Relaxed structures: ZnInAsSe

Biaxial strain was applied to ZnInAsSe in the (0001) plane. Positive strain is tensile. Indices refer to the conventional cell of the ordered crystal (R3m). The atoms and the rest of the lattice relaxed, so that the only stress is the imposed one.

ZnInAsSe (R3m), relaxed in PBEsol+D3 (SIESTA):
{"group": "R3m", "cell": {"a": 4.174, "c": 20.129}, "sites": [["As", "3a", 0, 0, 0.8804], ["In", "3a", 0, 0, 0.503], ["Se", "3a", 0, 0, 0.3716], ["Zn", "3a", 0, 0, 0.0008]]}

ZnInAsSe (R3m), -1% biaxial strain in the (0001) plane, relaxed in HSE06 (VASP):
{"group": "R3m", "cell": {"a": 4.159, "c": 20.537}, "sites": [["As", "3a", 0, 0, 0.1195], ["In", "3a", 0, 0, 0.4975], ["Se", "3a", 0, 0, 0.6269], ["Zn", "3a", 0, 0, 0.0004]]}

ZnInAsSe (R3m), -1% biaxial strain in the (0001) plane, relaxed in PBEsol (Quantum ESPRESSO):
{"group": "R3m", "cell": {"a": 4.128, "c": 20.4}, "sites": [["As", "3a", 0, 0, 0.1186], ["In", "3a", 0, 0, 0.498], ["Se", "3a", 0, 0, 0.6278], ["Zn", "3a", 0, 0, 0.9999]]}

ZnInAsSe (R3m), -1% biaxial strain in the (0001) plane, relaxed in r2SCAN (VASP):
{"group": "R3m", "cell": {"a": 4.151, "c": 20.493}, "sites": [["As", "3a", 0, 0, 0.1189], ["In", "3a", 0, 0, 0.4974], ["Se", "3a", 0, 0, 0.6274], ["Zn", "3a", 0, 0, 0.0004]]}

ZnInAsSe (R3m), -1% biaxial strain in the (0001) plane, relaxed in TM (VASP):
{"group": "R3m", "cell": {"a": 4.124, "c": 20.424}, "sites": [["As", "3a", 0, 0, 0.1184], ["In", "3a", 0, 0, 0.4979], ["Se", "3a", 0, 0, 0.6278], ["Zn", "3a", 0, 0, 0.0001]]}

ZnInAsSe (R3m), -1% biaxial strain in the (0001) plane, relaxed in PBEsol+D3 (SIESTA):
{"group": "R3m", "cell": {"a": 4.132, "c": 20.279}, "sites": [["As", "3a", 0, 0, 0.881], ["In", "3a", 0, 0, 0.5024], ["Se", "3a", 0, 0, 0.3721], ["Zn", "3a", 0, 0, 0.0003]]}

ZnInAsSe (R3m), -0.5% biaxial strain in the (0001) plane, relaxed in HSE06 (VASP):
{"group": "R3m", "cell": {"a": 4.18, "c": 20.474}, "sites": [["As", "3a", 0, 0, 0.1197], ["In", "3a", 0, 0, 0.4972], ["Se", "3a", 0, 0, 0.627], ["Zn", "3a", 0, 0, 0.0002]]}

ZnInAsSe (R3m), -0.5% biaxial strain in the (0001) plane, relaxed in PBEsol (Quantum ESPRESSO):
{"group": "R3m", "cell": {"a": 4.149, "c": 20.332}, "sites": [["As", "3a", 0, 0, 0.1188], ["In", "3a", 0, 0, 0.4976], ["Se", "3a", 0, 0, 0.628], ["Zn", "3a", 0, 0, 0.9997]]}

ZnInAsSe (R3m), -0.5% biaxial strain in the (0001) plane, relaxed in r2SCAN (VASP):
{"group": "R3m", "cell": {"a": 4.172, "c": 20.426}, "sites": [["As", "3a", 0, 0, 0.1192], ["In", "3a", 0, 0, 0.4972], ["Se", "3a", 0, 0, 0.6276], ["Zn", "3a", 0, 0, 0.0003]]}

ZnInAsSe (R3m), -0.5% biaxial strain in the (0001) plane, relaxed in TM (VASP):
{"group": "R3m", "cell": {"a": 4.145, "c": 20.354}, "sites": [["As", "3a", 0, 0, 0.8813], ["In", "3a", 0, 0, 0.5024], ["Se", "3a", 0, 0, 0.3721], ["Zn", "3a", 0, 0, 0]]}

ZnInAsSe (R3m), -0.5% biaxial strain in the (0001) plane, relaxed in PBEsol+D3 (SIESTA):
{"group": "R3m", "cell": {"a": 4.153, "c": 20.205}, "sites": [["As", "3a", 0, 0, 0.1193], ["In", "3a", 0, 0, 0.4973], ["Se", "3a", 0, 0, 0.6281], ["Zn", "3a", 0, 0, 0.9995]]}

ZnInAsSe (R3m), +0.5% biaxial strain in the (0001) plane, relaxed in HSE06 (VASP):
{"group": "R3m", "cell": {"a": 4.222, "c": 20.353}, "sites": [["As", "3a", 0, 0, 0.8798], ["In", "3a", 0, 0, 0.5033], ["Se", "3a", 0, 0, 0.3726], ["Zn", "3a", 0, 0, 0]]}

ZnInAsSe (R3m), +0.5% biaxial strain in the (0001) plane, relaxed in PBEsol (Quantum ESPRESSO):
{"group": "R3m", "cell": {"a": 4.191, "c": 20.198}, "sites": [["As", "3a", 0, 0, 0.8806], ["In", "3a", 0, 0, 0.5029], ["Se", "3a", 0, 0, 0.3716], ["Zn", "3a", 0, 0, 0.0006]]}

ZnInAsSe (R3m), +0.5% biaxial strain in the (0001) plane, relaxed in r2SCAN (VASP):
{"group": "R3m", "cell": {"a": 4.214, "c": 20.304}, "sites": [["As", "3a", 0, 0, 0.8803], ["In", "3a", 0, 0, 0.5034], ["Se", "3a", 0, 0, 0.3721], ["Zn", "3a", 0, 0, 0]]}

ZnInAsSe (R3m), +0.5% biaxial strain in the (0001) plane, relaxed in PBEsol+D3 (SIESTA):
{"group": "R3m", "cell": {"a": 4.194, "c": 20.055}, "sites": [["As", "3a", 0, 0, 0.1199], ["In", "3a", 0, 0, 0.4967], ["Se", "3a", 0, 0, 0.6286], ["Zn", "3a", 0, 0, 0.999]]}

ZnInAsSe (R3m), +1% biaxial strain in the (0001) plane, relaxed in HSE06 (VASP):
{"group": "R3m", "cell": {"a": 4.243, "c": 20.292}, "sites": [["As", "3a", 0, 0, 0.8796], ["In", "3a", 0, 0, 0.5036], ["Se", "3a", 0, 0, 0.3725], ["Zn", "3a", 0, 0, 0.0002]]}

ZnInAsSe (R3m), +1% biaxial strain in the (0001) plane, relaxed in PBEsol (Quantum ESPRESSO):
{"group": "R3m", "cell": {"a": 4.212, "c": 20.133}, "sites": [["As", "3a", 0, 0, 0.1196], ["In", "3a", 0, 0, 0.4968], ["Se", "3a", 0, 0, 0.6285], ["Zn", "3a", 0, 0, 0.9993]]}

ZnInAsSe (R3m), +1% biaxial strain in the (0001) plane, relaxed in r2SCAN (VASP):
{"group": "R3m", "cell": {"a": 4.235, "c": 20.245}, "sites": [["As", "3a", 0, 0, 0.8801], ["In", "3a", 0, 0, 0.5037], ["Se", "3a", 0, 0, 0.3719], ["Zn", "3a", 0, 0, 0.0001]]}

ZnInAsSe (R3m), +1% biaxial strain in the (0001) plane, relaxed in TM (VASP):
{"group": "R3m", "cell": {"a": 4.208, "c": 20.156}, "sites": [["As", "3a", 0, 0, 0.8804], ["In", "3a", 0, 0, 0.5034], ["Se", "3a", 0, 0, 0.3716], ["Zn", "3a", 0, 0, 0.0004]]}

ZnInAsSe (R3m), +1% biaxial strain in the (0001) plane, relaxed in PBEsol+D3 (SIESTA):
{"group": "R3m", "cell": {"a": 4.215, "c": 19.982}, "sites": [["As", "3a", 0, 0, 0.8799], ["In", "3a", 0, 0, 0.5037], ["Se", "3a", 0, 0, 0.3711], ["Zn", "3a", 0, 0, 0.0012]]}

ZnInAsSe (R3m), +1% biaxial strain in the (0001) plane, other dimensions held, relaxed in HSE06 (VASP):
{"group": "R3m", "cell": {"a": 4.243, "c": 20.414}, "sites": [["As", "3a", 0, 0, 0.8797], ["In", "3a", 0, 0, 0.5035], ["Se", "3a", 0, 0, 0.3727], ["Zn", "3a", 0, 0, 0.9999]]}

ZnInAsSe (R3m), +1% biaxial strain in the (0001) plane, other dimensions held, relaxed in PBEsol (Quantum ESPRESSO):
{"group": "R3m", "cell": {"a": 4.212, "c": 20.265}, "sites": [["As", "3a", 0, 0, 0.1195], ["In", "3a", 0, 0, 0.4969], ["Se", "3a", 0, 0, 0.6283], ["Zn", "3a", 0, 0, 0.9995]]}

ZnInAsSe (R3m), +1% biaxial strain in the (0001) plane, other dimensions held, relaxed in r2SCAN (VASP):
{"group": "R3m", "cell": {"a": 4.235, "c": 20.364}, "sites": [["As", "3a", 0, 0, 0.8802], ["In", "3a", 0, 0, 0.5035], ["Se", "3a", 0, 0, 0.3722], ["Zn", "3a", 0, 0, 0.9999]]}

ZnInAsSe (R3m), +1% biaxial strain in the (0001) plane, other dimensions held, relaxed in TM (VASP):
{"group": "R3m", "cell": {"a": 4.208, "c": 20.293}, "sites": [["As", "3a", 0, 0, 0.8806], ["In", "3a", 0, 0, 0.5032], ["Se", "3a", 0, 0, 0.3718], ["Zn", "3a", 0, 0, 0.0002]]}

ZnInAsSe (R3m), +1% biaxial strain in the (0001) plane, other dimensions held, relaxed in PBEsol+D3 (SIESTA):
{"group": "R3m", "cell": {"a": 4.215, "c": 20.13}, "sites": [["As", "3a", 0, 0, 0.88], ["In", "3a", 0, 0, 0.5034], ["Se", "3a", 0, 0, 0.3715], ["Zn", "3a", 0, 0, 0.0009]]}
